Relaxed structures: PtTe

One point defect at a time was put into PtTe: Te vacancy; Pt vacancy; Te-on-Pt antisite. The perfect cell has 28 atoms. Its lattice was held, and the atoms relaxed.

A neutral Te-on-Pt antisite in PtTe (R-3m), 28-atom cell, relaxed in rev-vdW-DF2 (VASP):
{"group": "R3", "cell": {"a": 10.546, "c": 20.215}, "sites": [["Pt", "3a", 0, 0, 0.0828], ["Pt", "9b", 0.0439, 0.8074, 0.0109], ["Pt", "9b", 0.0487, 0.8117, 0.7513], ["Pt", "9b", 0.1404, 0.4228, 0.0859], ["Pt", "9b", 0.1426, 0.4283, 0.3452], ["Te", "3a", 0, 0, 0.3528], ["Te", "3a", 0, 0, 0.6163], ["Te", "3a", 0, 0, 0.814], ["Te", "9b", 0.0486, 0.8054, 0.4827], ["Te", "9b", 0.0537, 0.785, 0.2716], ["Te", "9b", 0.1395, 0.4296, 0.6163], ["Te", "9b", 0.147, 0.4304, 0.8143]]}
